Relaxed structures: Mg2TiIn3S8

One point defect at a time was put into Mg2TiIn3S8: Mg vacancy; Ti-on-Mg antisite; S vacancy (next to 3 In and 1 Mg). The perfect cell has 28 atoms. Its lattice was held, and the atoms relaxed.

Mg2TiIn3S8 (R-3m), spin-polarized, relaxed in r2SCAN:
{"group": "R-3m", "cell": {"a": 7.61, "c": 18.368}, "sites": [["In", "9d", 0, 0.5, 0.5], ["Mg", "6c", 0, 0, 0.3759], ["S", "6c", 0, 0, 0.2423], ["S", "18h", 0.0242, 0.5121, 0.7482], ["Ti", "3a", 0, 0, 0]]}

Mg2TiIn3S8 (R-3m), spin-polarized, relaxed in r2SCAN+rVV10:
{"group": "R-3m", "cell": {"a": 7.585, "c": 18.298}, "sites": [["In", "9d", 0, 0.5, 0.5], ["Mg", "6c", 0, 0, 0.3761], ["S", "6c", 0, 0, 0.2425], ["S", "18h", 0.0239, 0.5119, 0.7481], ["Ti", "3a", 0, 0, 0]]}

A neutral Mg vacancy in Mg2TiIn3S8 (R-3m), 28-atom cell, spin-polarized, relaxed in r2SCAN:
27
Lattice="-3.8048 6.59 0 3.8048 6.59 0 0 -4.3934 -12.2456" pbc="T T T"
Ti 0 8.787 -12.218
Mg 0 0 -11.52
S 0 -2.381 -10.827
S -2.062 1.19 -10.827
S 2.062 1.19 -10.827
S 0 4.393 -10.534
In -1.912 3.29 -9.092
In 1.912 3.29 -9.092
In 0 6.601 -9.092
S 0 8.787 -7.807
S 0 2.375 -7.58
S -1.748 5.403 -7.58
S 1.748 5.403 -7.58
Mg 0 0 -6.913
Ti 0 4.393 -5.816
S -1.785 3.363 -4.686
S 1.785 3.363 -4.686
S 0 6.455 -4.686
S 0 0 -4.453
In 0 2.226 -3.145
In -1.877 5.477 -3.145
In 1.877 5.477 -3.145
S 0 4.393 -1.707
S -2.07 7.591 -1.5
S 2.07 7.591 -1.5
S 0 11.177 -1.5
Mg 0 8.787 -0.763

A neutral Mg vacancy in Mg2TiIn3S8 (R-3m), 28-atom cell, spin-polarized, relaxed in PBEsol:
27
Lattice="-3.7803 6.5476 0 3.7803 6.5476 0 0 -4.3651 -12.2169" pbc="T T T"
Ti 0 8.73 -12.191
Mg 0 0 -11.488
S 0 -2.373 -10.804
S -2.055 1.186 -10.804
S 2.055 1.186 -10.804
S 0 4.365 -10.506
In -1.898 3.269 -9.069
In 1.898 3.269 -9.069
In 0 6.557 -9.069
S 0 8.73 -7.777
S 0 2.38 -7.539
S -1.719 5.358 -7.539
S 1.719 5.358 -7.539
Mg 0 0 -6.913
Ti 0 4.365 -5.782
S -1.791 3.331 -4.689
S 1.791 3.331 -4.689
S 0 6.434 -4.689
S 0 0 -4.448
In 0 2.215 -3.148
In -1.862 5.44 -3.148
In 1.862 5.44 -3.148
S 0 4.365 -1.713
S -2.067 7.537 -1.492
S 2.067 7.537 -1.492
S 0 11.117 -1.492
Mg 0 8.73 -0.773

A neutral Mg vacancy in Mg2TiIn3S8 (R-3m), 28-atom cell, spin-polarized, relaxed in r2SCAN+rVV10:
27
Lattice="-3.7926 6.569 0 3.7926 6.569 0 0 -4.3793 -12.1988" pbc="T T T"
Ti 0 8.759 -12.179
Mg 0 0 -11.468
S 0 -2.372 -10.78
S -2.054 1.186 -10.78
S 2.054 1.186 -10.78
S 0 4.379 -10.494
In -1.909 3.277 -9.055
In 1.909 3.277 -9.055
In 0 6.584 -9.055
S 0 8.759 -7.753
S 0 2.367 -7.547
S -1.743 5.385 -7.547
S 1.743 5.385 -7.547
Mg 0 0 -6.892
Ti 0 4.379 -5.798
S -1.791 3.345 -4.675
S 1.791 3.345 -4.675
S 0 6.448 -4.675
S 0 0 -4.441
In 0 2.221 -3.139
In -1.869 5.458 -3.139
In 1.869 5.458 -3.139
S 0 4.379 -1.698
S -2.062 7.568 -1.495
S 2.062 7.568 -1.495
S 0 11.139 -1.495
Mg 0 8.759 -0.761

A neutral Ti-on-Mg antisite in Mg2TiIn3S8 (R-3m), 28-atom cell, spin-polarized, relaxed in r2SCAN:
28
Lattice="-3.8048 6.59 0 3.8048 6.59 0 0 -4.3934 -12.2456" pbc="T T T"
Ti 0 8.787 -12.237
Mg 0 0 -11.451
S 0 -2.363 -10.74
S -2.046 1.181 -10.74
S 2.046 1.181 -10.74
S 0 4.393 -10.59
In -1.895 3.3 -9.189
In 1.895 3.3 -9.189
In 0 6.581 -9.189
S 0 8.787 -7.734
S 0 2.356 -7.623
S -1.764 5.412 -7.623
S 1.764 5.412 -7.623
Mg 0 0 -6.917
Ti 0 4.393 -6.144
Ti 0 8.787 -5.348
S -1.782 3.364 -4.641
S 1.782 3.364 -4.641
S 0 6.452 -4.641
S 0 0 -4.462
In 0 2.185 -3.047
In -1.912 5.497 -3.047
In 1.912 5.497 -3.047
S 0 4.393 -1.672
S -2.039 7.609 -1.499
S 2.039 7.609 -1.499
S 0 11.142 -1.499
Mg 0 8.787 -0.79

A neutral Ti-on-Mg antisite in Mg2TiIn3S8 (R-3m), 28-atom cell, spin-polarized, relaxed in PBEsol:
28
Lattice="-3.7803 6.5476 0 3.7803 6.5476 0 0 -4.3651 -12.2169" pbc="T T T"
Ti 0 8.73 -12.203
Mg 0 0 -11.432
S 0 -2.376 -10.728
S -2.058 1.188 -10.728
S 2.058 1.188 -10.728
S 0 4.365 -10.582
In -1.873 3.284 -9.164
In 1.873 3.284 -9.164
In 0 6.528 -9.164
S 0 2.368 -7.57
S -1.729 5.363 -7.57
S 1.729 5.363 -7.57
S 0 8.73 -7.605
Mg 0 0 -6.907
Ti 0 4.365 -6.136
Ti 0 8.73 -5.321
S -1.798 3.327 -4.684
S 1.798 3.327 -4.684
S 0 6.441 -4.684
S 0 0 -4.474
In 0 2.159 -3.046
In -1.91 5.468 -3.046
In 1.91 5.468 -3.046
S 0 4.365 -1.686
S -2.047 7.548 -1.476
S 2.047 7.548 -1.476
S 0 11.094 -1.476
Mg 0 8.73 -0.795

A neutral Ti-on-Mg antisite in Mg2TiIn3S8 (R-3m), 28-atom cell, spin-polarized, relaxed in r2SCAN+rVV10:
28
Lattice="-3.7926 6.569 0 3.7926 6.569 0 0 -4.3793 -12.1988" pbc="T T T"
Ti 0 8.759 -12.19
Mg 0 0 -11.403
S 0 -2.353 -10.701
S -2.038 1.177 -10.701
S 2.038 1.177 -10.701
S 0 4.379 -10.553
In -1.889 3.289 -9.153
In 1.889 3.289 -9.153
In 0 6.56 -9.153
S 0 8.759 -7.699
S 0 2.346 -7.592
S -1.761 5.396 -7.592
S 1.761 5.396 -7.592
Mg 0 0 -6.894
Ti 0 4.379 -6.122
Ti 0 8.759 -5.323
S -1.778 3.353 -4.624
S 1.778 3.353 -4.624
S 0 6.432 -4.624
S 0 0 -4.449
In 0 2.178 -3.035
In -1.906 5.48 -3.035
In 1.906 5.48 -3.035
S 0 4.379 -1.661
S -2.031 7.586 -1.494
S 2.031 7.586 -1.494
S 0 11.103 -1.494
Mg 0 8.759 -0.79

A neutral S vacancy (next to 3 In and 1 Mg) in Mg2TiIn3S8 (R-3m), 28-atom cell, spin-polarized, relaxed in r2SCAN:
27
Lattice="-3.8048 6.59 0 3.8048 6.59 0 0 -4.3934 -12.2456" pbc="T T T"
Ti 3.739 2.228 -12.203
Mg 0.08 -0.053 -11.432
S 0.062 -2.418 -10.661
S 2.119 1.145 -10.661
S -2.016 1.158 -10.745
S 0.312 4.206 -10.693
In -1.654 3.358 -9.455
In 0.064 6.334 -9.455
In 2.46 2.966 -8.384
S -1.811 5.432 -7.734
S -0.167 2.397 -7.581
S 1.64 5.526 -7.581
Mg -0.052 0.023 -6.942
Ti -0.119 4.455 -6.17
Mg -0.112 8.845 -5.356
S 1.659 3.429 -4.672
S -1.874 3.423 -4.641
S -0.103 6.491 -4.641
S -0.063 0.03 -4.487
In -0.082 2.225 -3.082
In -1.987 5.534 -3.051
In 1.831 5.539 -3.082
S -0.066 4.425 -1.673
S -2.12 7.648 -1.513
S 1.996 7.628 -1.508
S -0.079 11.182 -1.513
Mg -0.058 8.813 -0.831

A neutral S vacancy (next to 3 In and 1 Mg) in Mg2TiIn3S8 (R-3m), 28-atom cell, spin-polarized, relaxed in PBEsol:
27
Lattice="-3.7803 6.5476 0 3.7803 6.5476 0 0 -4.3651 -12.2169" pbc="T T T"
Ti 3.713 2.215 -12.17
Mg 0.048 -0.035 -11.444
S -2.046 1.174 -10.786
S 0.058 -2.404 -10.734
S 2.105 1.141 -10.734
S 0.361 4.15 -10.582
In -1.685 3.325 -9.403
In 0.053 6.334 -9.403
In 2.353 3 -8.538
S -1.788 5.391 -7.679
S -0.193 2.399 -7.501
S 1.6 5.506 -7.501
Mg -0.048 0.021 -6.899
Ti -0.124 4.43 -6.193
Mg -0.089 8.775 -5.253
S 1.636 3.414 -4.701
S -1.829 3.42 -4.633
S -0.102 6.411 -4.633
S -0.05 0.022 -4.469
In -0.056 2.203 -3.076
In 1.838 5.485 -3.076
In -1.962 5.491 -3.027
S -0.047 4.386 -1.675
S -2.096 7.582 -1.491
S 2.016 7.56 -1.492
S -0.059 11.11 -1.491
Mg -0.033 8.743 -0.764

A neutral S vacancy (next to 3 In and 1 Mg) in Mg2TiIn3S8 (R-3m), 28-atom cell, spin-polarized, relaxed in r2SCAN+rVV10:
27
Lattice="-3.7926 6.569 0 3.7926 6.569 0 0 -4.3793 -12.1988" pbc="T T T"
Ti 3.726 2.222 -12.156
Mg 0.078 -0.051 -11.379
S -2.011 1.155 -10.706
S 0.316 4.19 -10.652
S 0.05 -2.409 -10.604
S 2.105 1.151 -10.604
In -1.649 3.346 -9.413
In 0.065 6.314 -9.413
In 2.46 2.952 -8.351
S -1.802 5.413 -7.699
S -0.153 2.386 -7.552
S 1.644 5.499 -7.552
Mg -0.046 0.02 -6.92
Ti -0.115 4.439 -6.134
Mg -0.111 8.816 -5.402
S 1.661 3.414 -4.652
S -1.875 3.409 -4.627
S -0.103 6.479 -4.627
S -0.062 0.029 -4.473
In -0.084 2.22 -3.073
In 1.822 5.522 -3.073
In -1.983 5.517 -3.04
S -0.069 4.413 -1.662
S -2.117 7.628 -1.5
S 1.987 7.605 -1.5
S -0.085 11.147 -1.5
Mg -0.059 8.786 -0.831
